Trigonal CdZrH6 from first principles

This crystal was derived from CdZrF6 (R-3m; itself made from BiF3 by substitution) by replacing F by H.

We optimised the atoms and lattice with plane-wave PBEsol in Quantum ESPRESSO, keeping the symmetry. For comparison we relaxed it with the machine-learned potential SevenNet-l3i5.

Computing times, on virtual CPUs of a shared server
Method | k-points | One run
PBEsol (Quantum ESPRESSO) | 12×12×12 | 78 s on 4 CPUs
SevenNet-l3i5 | n/a | 1 s on 1 CPU
One run is the wall time to compute the 8-atom cell from scratch, at fixed geometry with those k-points, plus any analysis of its bands, orbitals and charges, which differs between methods.

A machine-learned potential finds that this structure, once disturbed, distorts and gains at least 113 meV per atom. Relaxed with PBEsol (GPAW) in place of PBEsol (Quantum ESPRESSO), this cell has proportions that differ by 3%, so its geometry is uncertain. The density of states is a broadened average over interpolated bands, and can be 20% or more from the value at the Fermi level itself.

Method | Formation energy (eV/atom) | Volume per atom (Å³) | Bulk modulus (GPa) | Density of states at E_F (states/eV per atom)
PBEsol | −0.010 | 7.48 | n/a | 0.19
SevenNet-l3i5 | 0.077 | 8.14 | 114 | n/a

It has no band gap in PBEsol, and the states at the Fermi level are mainly Zr d and Cd s.

At 0 K, SevenNet-l3i5 finds it unstable, with imaginary vibration at the zone centre (down to 328i cm⁻¹).

data_CdZrH6
_symmetry_space_group_name_H-M 'R-3m'
_symmetry_Int_Tables_number 166
_cell_length_a 3.353
_cell_length_b 3.353
_cell_length_c 18.448
_cell_angle_alpha 90
_cell_angle_beta 90
_cell_angle_gamma 120
loop_
_atom_site_label
_atom_site_fract_x
_atom_site_fract_y
_atom_site_fract_z
H1 0 0 0.3822
H2 0 0 0.2149
H3 0 0 0.1162
Zr1 0 0 0.5
Cd1 0 0 0